Crystal record: Ti3Rh2NiGaAl2 (Amm2)

The starting structure is a calculated one from the Open Quantum Materials Database.

How was it computed?
Our DFT code relaxed the cell in r2SCAN, with our DFT code's soft PAW datasets, plane waves to 500 eV, Gaussian smearing of 0.1 eV. A copy was also relaxed with the hybrid HSE06 (our DFT code), PBEsol (our DFT code) and the machine-learned potential SevenNet-0.

Computing times, on virtual CPUs of a shared AMD EPYC server
Method | k-points | One run
r2SCAN (our DFT code) | 12×6×6 | 1.9 min on 1 CPU
r2SCAN (VASP) | 12×6×6 | not given
PBEsol (our DFT code) | 12×6×6 | 75 s on 1 CPU
mBEEF (VASP) | 12×6×6 | not given
r2SCAN+rVV10 (our DFT code) | 12×6×6 | 69 s on 1 CPU
HSE06 (our DFT code) | 11×6×6 | 78 s on 8 CPUs
HSE12s (our DFT code) | 11×6×6 | 75 s on 8 CPUs
SevenNet-0 | n/a | under 1 s on 1 CPU
One run is the wall time to compute the 9-atom cell from scratch, at fixed geometry with those k-points, plus any analysis of its bands, orbitals and charges, which differs between methods.

The properties listed below are for a state with no moment on Ni. HSE06 tends to make a metal's bands too wide and its moments too large, so a GGA is often nearer to measurement. The density of states is a broadened average over interpolated bands, and can be 20% or more from the value at the Fermi level itself.

What does the calculation predict?
Property | r2SCAN | HSE06 | PBEsol | SevenNet-0
Formation energy (eV/atom) | −0.767 | −0.856 | −0.728 | −0.771
Volume per atom (Å³) | 14.56 | 14.46 | 14.34 | 14.72
Bulk modulus (GPa) | n/a | n/a | 170 | 146
Density of states at E_F (states/eV per atom) | 0.32 | 0.10 | 0.49 | n/a
Shear modulus (GPa) | n/a | n/a | 78 | 29
Debye temperature from elasticity (K) | n/a | n/a | 461 | 287
Highest phonon at Γ (cm⁻¹) | n/a | n/a | 355 | 273

It has no band gap in r2SCAN. It has none in HSE06 or HSE12s either.

What is known of its stability?
At 0 K, PBEsol finds an imaginary vibration in a supercell of 144 atoms, which may only come from too few k-points.

Where are the atoms?
The crystal is orthorhombic, Amm2 (No. 38), with a = 3.019 Å, b = 12.213 Å, c = 7.107 Å. Its sites are Al 4e (1/2, 0.3689, 0.243); Ti 2a (0, 0, 0.002), 4d (0, 0.1930, 0.413); Ni 2a (0, 0, 0.605); Ga 2b (1/2, 0, 0.338); Rh 4e (1/2, 0.1692, 0.106).